Relaxed structures: WMoN2

One point defect at a time was put into WMoN2: Mo vacancy (site 1 of 2); W vacancy (site 1 of 2). The perfect cell has 32 atoms. Its lattice was held, and the atoms relaxed.

A neutral W vacancy (site 1 of 2) in WMoN2 (P3m1), 32-atom cell, relaxed in LDA:
{"group": "P3m1", "cell": {"a": 5.636, "c": 11.325}, "sites": [["Mo", "1a", 0, 0, 0.0139], ["Mo", "1a", 0, 0, 0.7514], ["Mo", "3d", 0.0011, 0.5006, 0.7511], ["Mo", "3d", 0.5001, 0.0001, 0.0011], ["N", "1b", "1/3", "2/3", 0.133], ["N", "1b", "1/3", "2/3", 0.3655], ["N", "1c", "2/3", "1/3", 0.6265], ["N", "1c", "2/3", "1/3", 0.8715], ["N", "3d", 0.1665, 0.3329, 0.6297], ["N", "3d", 0.1669, 0.3337, 0.8705], ["N", "3d", 0.3342, 0.1671, 0.1273], ["N", "3d", 0.3355, 0.1677, 0.3732], ["W", "1a", 0, 0, 0.487], ["W", "3d", 0.0026, 0.5013, 0.4994], ["W", "3d", 0.5015, 0.0029, 0.2486]]}
